Relaxed structures: Hf3FeCo2

One point defect at a time was put into Hf3FeCo2: Fe vacancy; Co-on-Hf antisite (next to 4 Co and 4 Fe); Fe-on-Hf antisite (next to 7 Co and 1 Fe). The perfect cell has 36 atoms. Its lattice was held, and the atoms relaxed.

Hf3FeCo2 (P-3m1), spin-polarized, relaxed in r2SCAN:
{"group": "P-3m1", "cell": {"a": 4.468, "c": 10.949}, "sites": [["Co", "1a", 0, 0, 0], ["Co", "1b", 0, 0, 0.5], ["Co", "2d", "1/3", "2/3", 0.3345], ["Fe", "2d", "1/3", "2/3", 0.8329], ["Hf", "2c", 0, 0, 0.2479], ["Hf", "2d", "1/3", "2/3", 0.083], ["Hf", "2d", "1/3", "2/3", 0.5853]]}

A neutral Fe vacancy in Hf3FeCo2 (P-3m1), 36-atom cell, spin-polarized, relaxed in r2SCAN:
{"group": "P31m", "cell": {"a": 7.738, "c": 10.949}, "sites": [["Co", "1a", 0, 0, 0.3344], ["Co", "2b", "1/3", "2/3", 0.3346], ["Co", "3c", 0, 0.3378, 0.6651], ["Co", "3c", 0, 0.6621, 0.0002], ["Co", "3c", 0, 0.6665, 0.5011], ["Fe", "2b", "1/3", "2/3", 0.8324], ["Fe", "3c", 0, 0.3332, 0.1661], ["Hf", "1a", 0, 0, 0.0795], ["Hf", "1a", 0, 0, 0.5883], ["Hf", "2b", "1/3", "2/3", 0.0823], ["Hf", "2b", "1/3", "2/3", 0.586], ["Hf", "3c", 0, 0.3302, 0.9155], ["Hf", "3c", 0, 0.333, 0.4151], ["Hf", "3c", 0, 0.6674, 0.2478], ["Hf", "3c", 0, 0.6699, 0.7537]]}

A neutral Fe vacancy in Hf3FeCo2 (P-3m1), 36-atom cell, spin-polarized, relaxed in PBEsol:
{"group": "P31m", "cell": {"a": 7.628, "c": 10.785}, "sites": [["Co", "1a", 0, 0, 0.6668], ["Co", "2b", "1/3", "2/3", 0.6665], ["Co", "3c", 0, 0.3331, 0.499], ["Co", "3c", 0, 0.3389, 0.9996], ["Co", "3c", 0, 0.6612, 0.3338], ["Fe", "2b", "1/3", "2/3", 0.1671], ["Fe", "3c", 0, 0.6673, 0.8342], ["Hf", "1a", 0, 0, 0.4122], ["Hf", "1a", 0, 0, 0.9205], ["Hf", "2b", "1/3", "2/3", 0.4144], ["Hf", "2b", "1/3", "2/3", 0.9177], ["Hf", "3c", 0, 0.3298, 0.2469], ["Hf", "3c", 0, 0.3326, 0.7517], ["Hf", "3c", 0, 0.6673, 0.5843], ["Hf", "3c", 0, 0.6699, 0.0846]]}

A neutral Co-on-Hf antisite (next to 4 Co and 4 Fe) in Hf3FeCo2 (P-3m1), 36-atom cell, spin-polarized, relaxed in r2SCAN:
{"group": "P31m", "cell": {"a": 7.738, "c": 10.949}, "sites": [["Co", "1a", 0, 0, 0.0817], ["Co", "1a", 0, 0, 0.3363], ["Co", "2b", "1/3", "2/3", 0.3328], ["Co", "3c", 0, 0.333, 0.6668], ["Co", "3c", 0, 0.6635, 0.9992], ["Co", "3c", 0, 0.6681, 0.4988], ["Fe", "1a", 0, 0, 0.8314], ["Fe", "2b", "1/3", "2/3", 0.8348], ["Fe", "3c", 0, 0.3391, 0.1676], ["Hf", "1a", 0, 0, 0.5844], ["Hf", "2b", "1/3", "2/3", 0.0841], ["Hf", "2b", "1/3", "2/3", 0.5858], ["Hf", "3c", 0, 0.321, 0.924], ["Hf", "3c", 0, 0.3385, 0.4125], ["Hf", "3c", 0, 0.6636, 0.7539], ["Hf", "3c", 0, 0.6825, 0.2409]]}

A neutral Co-on-Hf antisite (next to 4 Co and 4 Fe) in Hf3FeCo2 (P-3m1), 36-atom cell, spin-polarized, relaxed in PBEsol:
{"group": "P31m", "cell": {"a": 7.628, "c": 10.785}, "sites": [["Co", "1a", 0, 0, 0.658], ["Co", "1a", 0, 0, 0.9189], ["Co", "2b", "1/3", "2/3", 0.6692], ["Co", "3c", 0, 0.3307, 0.5018], ["Co", "3c", 0, 0.3451, 0.0024], ["Co", "3c", 0, 0.6675, 0.3311], ["Fe", "1a", 0, 0, 0.1708], ["Fe", "2b", "1/3", "2/3", 0.1649], ["Fe", "3c", 0, 0.6569, 0.8318], ["Hf", "1a", 0, 0, 0.4158], ["Hf", "2b", "1/3", "2/3", 0.4148], ["Hf", "2b", "1/3", "2/3", 0.9158], ["Hf", "3c", 0, 0.3096, 0.7614], ["Hf", "3c", 0, 0.3389, 0.2461], ["Hf", "3c", 0, 0.6589, 0.5877], ["Hf", "3c", 0, 0.6864, 0.0735]]}

A neutral Fe-on-Hf antisite (next to 7 Co and 1 Fe) in Hf3FeCo2 (P-3m1), 36-atom cell, spin-polarized, relaxed in r2SCAN:
{"group": "P31m", "cell": {"a": 7.738, "c": 10.949}, "sites": [["Co", "1a", 0, 0, 0.3389], ["Co", "2b", "1/3", "2/3", 0.3359], ["Co", "3c", 0, 0.3283, 0.6639], ["Co", "3c", 0, 0.6668, 0.9993], ["Co", "3c", 0, 0.6715, 0.5014], ["Fe", "1a", 0, 0, 0.5864], ["Fe", "1a", 0, 0, 0.8267], ["Fe", "2b", "1/3", "2/3", 0.8314], ["Fe", "3c", 0, 0.3328, 0.168], ["Hf", "1a", 0, 0, 0.0844], ["Hf", "2b", "1/3", "2/3", 0.0828], ["Hf", "2b", "1/3", "2/3", 0.5851], ["Hf", "3c", 0, 0.3289, 0.4183], ["Hf", "3c", 0, 0.3336, 0.9158], ["Hf", "3c", 0, 0.6651, 0.2492], ["Hf", "3c", 0, 0.6704, 0.7484]]}

A neutral Fe-on-Hf antisite (next to 7 Co and 1 Fe) in Hf3FeCo2 (P-3m1), 36-atom cell, spin-polarized, relaxed in PBEsol:
{"group": "P31m", "cell": {"a": 7.628, "c": 10.785}, "sites": [["Co", "1a", 0, 0, 0.6671], ["Co", "2b", "1/3", "2/3", 0.6643], ["Co", "3c", 0, 0.3324, 0.0013], ["Co", "3c", 0, 0.3363, 0.5004], ["Co", "3c", 0, 0.6641, 0.3334], ["Fe", "1a", 0, 0, 0.1672], ["Fe", "1a", 0, 0, 0.4137], ["Fe", "2b", "1/3", "2/3", 0.1685], ["Fe", "3c", 0, 0.6677, 0.8322], ["Hf", "1a", 0, 0, 0.916], ["Hf", "2b", "1/3", "2/3", 0.4154], ["Hf", "2b", "1/3", "2/3", 0.9174], ["Hf", "3c", 0, 0.3226, 0.2547], ["Hf", "3c", 0, 0.3373, 0.7498], ["Hf", "3c", 0, 0.6643, 0.085], ["Hf", "3c", 0, 0.6783, 0.5783]]}
